Relaxed structures: Pb6S5Se

Films of Pb6S5Se with (100) faces were cut to different thicknesses. Each has the bulk's composition, and bare surfaces. Indices refer to the conventional cell of the ordered crystal (C2/m). On the cubic axes of the simpler crystal in which S and Se aren't told apart, (100) is of the type {110}. The in-plane lattice was held at the bulk's, and all atoms relaxed.

Pb6S5Se (C2/m), relaxed in PBE (GPAW):
{"group": "C2/m", "cell": {"a": 13.495, "b": 6.035, "c": 8.537, "beta": 108.43}, "sites": [["Pb", "2a", 0, 0, 0], ["Pb", "2c", 0, 0, 0.5], ["Pb", "4i", 0.169, 0.5, 0.8392], ["Pb", "4i", 0.1704, 0.5, 0.3309], ["S", "2b", 0, 0.5, 0], ["S", "4i", 0.1648, 0, 0.8333], ["S", "4i", 0.1672, 0, 0.3326], ["Se", "2d", 0, 0.5, 0.5]]}

The (100) surface of Pb6S5Se (C2/m), 6.4 Å film, relaxed in PBE (GPAW):
12
Lattice="6.0346 0 0 0 8.5373 0 0 0 17.3678" pbc="T T F"
Pb 0 4.347 6.642
Pb 0 8.46 6.642
S 3.017 0.022 6.693
S 3.017 4.247 6.693
Se 0 2.135 8.684
Pb 3.017 2.135 8.684
S 0 6.404 8.684
Pb 3.017 6.404 8.684
S 3.017 0.022 10.674
S 3.017 4.247 10.674
Pb 0 4.347 10.726
Pb 0 8.46 10.726

The (100) surface of Pb6S5Se (C2/m), 12.8 Å film, relaxed in PBE (GPAW):
24
Lattice="6.0346 0 0 0 8.5373 0 0 0 23.7777" pbc="T T F"
Pb 0 4.342 6.428
Pb 0 8.47 6.43
S 3.017 4.287 6.622
S 3.017 8.524 6.621
S 0 6.404 8.235
Se 0 2.139 8.261
Pb 3.017 2.139 8.386
Pb 3.017 6.405 8.399
Pb 0 4.276 10.925
Pb 0 8.531 10.928
S 3.017 4.266 11.037
S 3.017 0.003 11.064
S 0 2.133 12.714
S 0 6.407 12.741
Pb 3.017 2.142 12.85
Pb 3.017 6.397 12.853
Pb 0 4.268 15.378
Pb 0 8.535 15.392
S 3.017 4.269 15.543
Se 3.017 8.534 15.517
S 0 2.149 17.157
S 0 6.386 17.156
Pb 3.017 2.203 17.348
Pb 3.017 6.331 17.35

The (100) surface of Pb6S5Se (C2/m), 19.2 Å film, relaxed in PBE (GPAW):
36
Lattice="6.0346 0 0 0 8.5373 0 0 0 30.1876" pbc="T T F"
Pb 0 4.343 6.59
Pb 0 8.465 6.585
S 3.017 8.522 6.643
S 3.017 4.288 6.656
S 0 6.406 8.443
Se 0 2.133 8.464
Pb 3.017 2.13 8.457
Pb 3.017 6.411 8.484
S 3.017 0.004 10.925
Pb 0 4.28 10.919
S 3.017 4.266 10.881
Pb 0 8.531 10.942
S 0 2.145 12.892
Pb 3.017 2.17 12.868
S 0 6.396 12.922
Pb 3.017 6.368 12.878
Pb 0 0.001 15.094
Se 3.017 0.001 15.094
Pb 0 4.27 15.094
S 3.017 4.27 15.094
S 0 2.143 17.265
Pb 3.017 2.171 17.309
S 0 6.394 17.296
Pb 3.017 6.37 17.319
Pb 0 0.008 19.246
Pb 0 4.259 19.268
S 3.017 4.273 19.307
S 3.017 8.535 19.263
S 0 2.134 21.744
Pb 3.017 2.129 21.703
Se 0 6.407 21.724
Pb 3.017 6.409 21.73
S 3.017 0.018 23.544
S 3.017 4.252 23.532
Pb 0 0.075 23.602
Pb 0 4.196 23.598
